Relaxed structures: NaBiTi2O6

One point defect at a time was put into NaBiTi2O6: Na vacancy; Bi-on-Na antisite. The perfect cell has 40 atoms. Its lattice was held, and the atoms relaxed.

A neutral Na vacancy in NaBiTi2O6 (R3), 40-atom cell, spin-polarized, relaxed in r2SCAN (VASP):
{"group": "R3", "cell": {"a": 10.93, "c": 13.623}, "sites": [["Bi", "3a", 0, 0, 0.7896], ["Bi", "9b", 0.1665, 0.3351, 0.1182], ["Na", "9b", 0.0008, 0.5022, 0.2734], ["O", "9b", 0.0016, 0.2067, 0.747], ["O", "9b", 0.0052, 0.776, 0.2467], ["O", "9b", 0.0058, 0.2867, 0.2421], ["O", "9b", 0.0493, 0.8896, 0.9107], ["O", "9b", 0.0505, 0.1722, 0.4186], ["O", "9b", 0.0517, 0.6677, 0.4172], ["O", "9b", 0.1715, 0.0569, 0.0815], ["O", "9b", 0.1716, 0.1176, 0.5748], ["Ti", "3a", 0, 0, 0.0184], ["Ti", "3a", 0, 0, 0.5092], ["Ti", "9b", 0.0016, 0.5038, 0.0144], ["Ti", "9b", 0.1666, 0.8291, 0.8465]]}

A neutral Na vacancy in NaBiTi2O6 (R3), 40-atom cell, spin-polarized, relaxed in PBEsol (VASP):
{"group": "R3", "cell": {"a": 10.898, "c": 13.563}, "sites": [["Bi", "3a", 0, 0, 0.7887], ["Bi", "9b", 0.1668, 0.3345, 0.1171], ["Na", "9b", 0.0013, 0.5017, 0.2716], ["O", "9b", 0.0015, 0.2073, 0.7473], ["O", "9b", 0.0048, 0.7759, 0.2473], ["O", "9b", 0.0058, 0.2857, 0.2428], ["O", "9b", 0.0496, 0.1715, 0.4183], ["O", "9b", 0.0503, 0.8902, 0.9114], ["O", "9b", 0.0513, 0.6678, 0.4176], ["O", "9b", 0.1714, 0.0561, 0.0816], ["O", "9b", 0.1715, 0.1169, 0.5753], ["Ti", "3a", 0, 0, 0.0181], ["Ti", "3a", 0, 0, 0.5097], ["Ti", "9b", 0.0018, 0.5034, 0.0143], ["Ti", "9b", 0.1668, 0.8293, 0.8468]]}

A neutral Bi-on-Na antisite in NaBiTi2O6 (R3), 40-atom cell, spin-polarized, relaxed in r2SCAN (VASP):
{"group": "R3", "cell": {"a": 10.93, "c": 13.623}, "sites": [["Bi", "3a", 0, 0, 0.2794], ["Bi", "3a", 0, 0, 0.7881], ["Bi", "9b", 0.0027, 0.5015, 0.7822], ["Na", "9b", 0.1692, 0.3387, 0.6058], ["O", "9b", 0.0002, 0.2189, 0.7511], ["O", "9b", 0.0035, 0.7833, 0.2487], ["O", "9b", 0.0097, 0.2853, 0.2442], ["O", "9b", 0.0435, 0.1587, 0.4101], ["O", "9b", 0.0526, 0.8916, 0.9146], ["O", "9b", 0.0535, 0.6674, 0.4204], ["O", "9b", 0.167, 0.0534, 0.0866], ["O", "9b", 0.1721, 0.1212, 0.578], ["Ti", "3a", 0, 0, 0.0119], ["Ti", "3a", 0, 0, 0.5124], ["Ti", "9b", 0.0038, 0.4998, 0.5059], ["Ti", "9b", 0.1693, 0.8282, 0.3429]]}

A neutral Bi-on-Na antisite in NaBiTi2O6 (R3), 40-atom cell, spin-polarized, relaxed in PBEsol (VASP) (doubtful):
{"group": "R3", "cell": {"a": 10.898, "c": 13.563}, "sites": [["Bi", "3a", 0, 0, 0.277], ["Bi", "3a", 0, 0, 0.7868], ["Bi", "9b", 0.0022, 0.5026, 0.7792], ["Na", "9b", 0.1686, 0.3379, 0.6034], ["O", "9b", 0.0029, 0.783, 0.2494], ["O", "9b", 0.009, 0.2842, 0.2457], ["O", "9b", 0.0443, 0.1592, 0.4105], ["O", "9b", 0.0528, 0.6669, 0.4205], ["O", "9b", 0.0536, 0.8916, 0.9161], ["O", "9b", 0.1154, 0.4481, 0.4187], ["O", "9b", 0.1664, 0.0517, 0.0878], ["O", "9b", 0.1717, 0.1199, 0.5785], ["Ti", "3a", 0, 0, 0.0114], ["Ti", "3a", 0, 0, 0.5119], ["Ti", "9b", 0.0035, 0.4986, 0.5069], ["Ti", "9b", 0.169, 0.8284, 0.342]]}
